Crystal record: Pd7LiCu4 (Pmm2)

This crystal was built from Ni7Cu5 (Pmm2) by replacing 20% of the Cu by Li in an ordered pattern, then replacing Ni by Pd.

PBEsol: plane-wave DFT (our DFT code), gave the structure
HSE06: hybrid DFT (our DFT code), at the PBEsol geometry
r2SCAN: meta-GGA DFT (VASP), at the PBEsol geometry

Computing times, on virtual CPUs of a shared AMD EPYC server
Method | k-points | One run
PBEsol (our DFT code) | 13×4×5 | 2.5 min on 1 CPU
r2SCAN (VASP) | 13×4×5 | not given
HSE06 (our DFT code) | 12×4×5 | 2.9 min on 8 CPUs
One run is the wall time to compute the 12-atom cell from scratch, at fixed geometry with those k-points, plus any analysis of its bands, orbitals and charges, which differs between methods.

HSE06 tends to make a metal's bands too wide and its moments too large, so a GGA is often nearer to measurement. The density of states is a broadened average over interpolated bands, and can be 20% or more from the value at the Fermi level itself.

The crystal is orthorhombic, Pmm2 (No. 25), with a = 2.706 Å, b = 8.011 Å, c = 7.424 Å. Its sites are Pd 1a (0, 0, 0.974), 1a (0, 0, 0.501), 1d (1/2, 1/2, 0.761), 2g (0, 0.335, 0.497), 2h (1/2, 0.175, 0.233); Li 1d (1/2, 1/2, 0.238); Cu 2g (0, 0.329, 0.986), 2h (1/2, 0.170, 0.743).

Formation energy (eV/atom): PBEsol gives −0.122
Volume per atom (Å³): PBEsol gives 13.41
Density of states within 0.4 eV of E_F (states/eV per atom): PBEsol gives 0.78, HSE06 gives 0.40, r2SCAN gives 0.69

It has no band gap in PBEsol, and the states at the Fermi level are mainly Pd d. It has none in HSE06 either. The machine-learned potential SevenNet-0 has no result, as it relaxes the crystal to another structure.